Mg6Se2STe3 (P31m)

This crystal was modelled from Mg2SeTe (P3m1) by replacing 33.3% of the Se by S in an ordered pattern.

Method
VASP relaxed the cell in r2SCAN, with PBE PAW potentials (Mg, S, Se, Te), a 450 eV cutoff, Gaussian smearing of 0.02 eV. A copy was also relaxed with the hybrid HSE06 (VASP), PBEsol (VASP) and the machine-learned potential PET-MAD-S 1.6.

Computing times, on virtual CPUs of a shared Intel Xeon server
Method | k-points | One run
r2SCAN (VASP) | 4×4×4 | 6.3 min on 2 CPUs
PBEsol (VASP) | 4×4×4 | 1.8 min on 1 CPU
revTPSS (VASP) | 4×4×4 | 4.6 min on 2 CPUs
DD-r2SCANH (VASP) | 2×2×2 | 2.6 min on 2 CPUs
HSE06 (VASP) | 3×3×3 | 2.9 min on 16 CPUs
PET-MAD-S 1.6 | n/a | under 1 s on 1 CPU
One run is the wall time to compute the 12-atom cell from scratch, at fixed geometry with those k-points, plus any analysis of its bands, orbitals and charges, which differs between methods. One run of DD-r2SCANH (VASP) leaves out the run for its permittivity. Semilocal runs correct the energies, forces and stresses of HSE06 (VASP) for a coarse k-mesh, and a single run's time leaves them out.

Spin-orbit coupling is left out of the properties listed below, though the crystal holds Te. The formation energy's elemental references include the S8 molecule. The HSE06 k-mesh is coarse, which can put its gap about 0.05 eV off.

Structure
data_Mg6Se2STe3
_symmetry_space_group_name_H-M 'P31m'
_symmetry_Int_Tables_number 157
_cell_length_a 7.544
_cell_length_b 7.544
_cell_length_c 7.08
_cell_angle_alpha 90
_cell_angle_beta 90
_cell_angle_gamma 120
loop_
_atom_site_label
_atom_site_fract_x
_atom_site_fract_y
_atom_site_fract_z
Mg1 0 0.3222 0.0034
Mg2 0 0 0.4456
Mg3 0.3333 0.6667 0.461
S1 0 0 0.0992
Se1 0.3333 0.6667 0.0984
Te1 0 0.3295 0.6076

Properties
Property | r2SCAN | HSE06 | PBEsol | PET-MAD-S 1.6
Band gap (eV) | 2.31 | 2.54 | 1.62 | n/a
Formation energy (eV/atom) | −1.258 | −1.213 | −1.022 | −1.276
Volume per atom (Å³) | 29.08 | 29.07 | 28.87 | 29.16
Mean static permittivity | n/a | n/a | 7.9 | n/a
Bulk modulus (GPa) | 44 | n/a | 42 | 42
Harmonic-mean electron mass (m_e) | 0.238 | n/a | 0.205 | n/a

In r2SCAN the gap is direct in this ordered cell; the valence edge is mainly Te p; the conduction edge is mainly Mg s and Se s. The hybrid DD-r2SCANH in the program VASP disagrees on the band gap, giving 3.26 eV.

Stability
At 0 K, PBEsol finds no imaginary vibration at the zone centre.